Relaxed structures: ZrW2N3

In ZrW2N3, every Zr atom was replaced by Ti, Mo or Hf. Each began in the structure of ZrW2N3, and the atoms and the lattice relaxed within its symmetry.

ZrW2N3 (I4/mmm), unstable to distortion according to a learned potential, relaxed in r2SCAN+SOC (our DFT code):
{"group": "I4/mmm", "cell": {"a": 3.118, "c": 13.244}, "sites": [["N", "2a", 0, 0, 0], ["N", "4e", 0, 0, 0.3221], ["W", "4e", 0, 0, 0.1591], ["Zr", "2b", 0, 0, 0.5]]}

ZrW2N3 (I4/mmm), unstable to distortion according to a learned potential, relaxed in PBEsol (CP2K):
{"group": "I4/mmm", "cell": {"a": 3.106, "c": 13.102}, "sites": [["N", "2a", 0, 0, 0], ["N", "4e", 0, 0, 0.3233], ["W", "4e", 0, 0, 0.1608], ["Zr", "2b", 0, 0, 0.5]]}

TiW2N3 (I4/mmm), relaxed in r2SCAN (our DFT code):
{"group": "I4/mmm", "cell": {"a": 2.864, "c": 14.98}, "sites": [["N", "2a", 0, 0, 0], ["N", "4e", 0, 0, 0.301], ["Ti", "2b", 0, 0, 0.5], ["W", "4e", 0, 0, 0.1537]]}

TiW2N3 (I4/mmm), relaxed in PBE (our DFT code):
{"group": "I4/mmm", "cell": {"a": 2.881, "c": 14.963}, "sites": [["N", "2a", 0, 0, 0], ["N", "4e", 0, 0, 0.3012], ["Ti", "2b", 0, 0, 0.5], ["W", "4e", 0, 0, 0.153]]}

TiW2N3 (I4/mmm), relaxed in r2SCAN+SOC (our DFT code):
{"group": "I4/mmm", "cell": {"a": 2.865, "c": 14.954}, "sites": [["N", "2a", 0, 0, 0], ["N", "4e", 0, 0, 0.3012], ["Ti", "2b", 0, 0, 0.5], ["W", "4e", 0, 0, 0.1534]]}

TiW2N3 (I4/mmm), relaxed in PBEsol (CP2K):
{"group": "I4/mmm", "cell": {"a": 2.86, "c": 14.721}, "sites": [["N", "2a", 0, 0, 0], ["N", "4e", 0, 0, 0.3016], ["Ti", "2b", 0, 0, 0.5], ["W", "4e", 0, 0, 0.1525]]}

MoW2N3 (I4/mmm), unstable to distortion according to a learned potential, relaxed in PBE (our DFT code):
{"group": "I4/mmm", "cell": {"a": 2.911, "c": 14.748}, "sites": [["Mo", "2b", 0, 0, 0.5], ["N", "2a", 0, 0, 0], ["N", "4e", 0, 0, 0.301], ["W", "4e", 0, 0, 0.1524]]}

MoW2N3 (I4/mmm), unstable to distortion according to a learned potential, relaxed in r2SCAN+SOC (our DFT code):
{"group": "I4/mmm", "cell": {"a": 2.897, "c": 14.702}, "sites": [["Mo", "2b", 0, 0, 0.5], ["N", "2a", 0, 0, 0], ["N", "4e", 0, 0, 0.3011], ["W", "4e", 0, 0, 0.1526]]}

MoW2N3 (I4/mmm), unstable to distortion according to a learned potential, relaxed in PBEsol (CP2K):
{"group": "I4/mmm", "cell": {"a": 2.892, "c": 14.571}, "sites": [["Mo", "2b", 0, 0, 0.5], ["N", "2a", 0, 0, 0], ["N", "4e", 0, 0, 0.301], ["W", "4e", 0, 0, 0.1525]]}

HfW2N3 (I4/mmm), unstable to distortion according to a learned potential, relaxed in PBE (our DFT code):
{"group": "I4/mmm", "cell": {"a": 3.138, "c": 13.405}, "sites": [["Hf", "2b", 0, 0, 0.5], ["N", "2a", 0, 0, 0], ["N", "4e", 0, 0, 0.3387], ["W", "4e", 0, 0, 0.1826]]}

HfW2N3 (I4/mmm), unstable to distortion according to a learned potential, relaxed in r2SCAN+SOC (our DFT code):
{"group": "I4/mmm", "cell": {"a": 3.115, "c": 13.455}, "sites": [["Hf", "2b", 0, 0, 0.5], ["N", "2a", 0, 0, 0], ["N", "4e", 0, 0, 0.341], ["W", "4e", 0, 0, 0.1846]]}

HfW2N3 (I4/mmm), unstable to distortion according to a learned potential, relaxed in PBEsol (CP2K):
{"group": "I4/mmm", "cell": {"a": 3.095, "c": 13.008}, "sites": [["Hf", "2b", 0, 0, 0.5], ["N", "2a", 0, 0, 0], ["N", "4e", 0, 0, 0.3326], ["W", "4e", 0, 0, 0.172]]}

TiW2N3 (I4/mmm), held on the lattice of ZrW2N3, relaxed in r2SCAN (our DFT code):
{"group": "I4/mmm", "cell": {"a": 3.118, "c": 13.219}, "sites": [["N", "2a", 0, 0, 0], ["N", "4e", 0, 0, 0.3247], ["Ti", "2b", 0, 0, 0.5], ["W", "4e", 0, 0, 0.1541]]}

TiW2N3 (I4/mmm), held on the lattice of ZrW2N3, relaxed in PBE (our DFT code):
{"group": "I4/mmm", "cell": {"a": 3.132, "c": 13.243}, "sites": [["N", "2a", 0, 0, 0], ["N", "4e", 0, 0, 0.3253], ["Ti", "2b", 0, 0, 0.5], ["W", "4e", 0, 0, 0.1549]]}

TiW2N3 (I4/mmm), held on the lattice of ZrW2N3, relaxed in r2SCAN+SOC (our DFT code):
{"group": "I4/mmm", "cell": {"a": 3.118, "c": 13.241}, "sites": [["N", "2a", 0, 0, 0], ["N", "4e", 0, 0, 0.3245], ["Ti", "2b", 0, 0, 0.5], ["W", "4e", 0, 0, 0.1541]]}

TiW2N3 (I4/mmm), held on the lattice of ZrW2N3, relaxed in PBEsol (CP2K):
{"group": "I4/mmm", "cell": {"a": 3.106, "c": 13.101}, "sites": [["N", "2a", 0, 0, 0], ["N", "4e", 0, 0, 0.3257], ["Ti", "2b", 0, 0, 0.5], ["W", "4e", 0, 0, 0.1557]]}
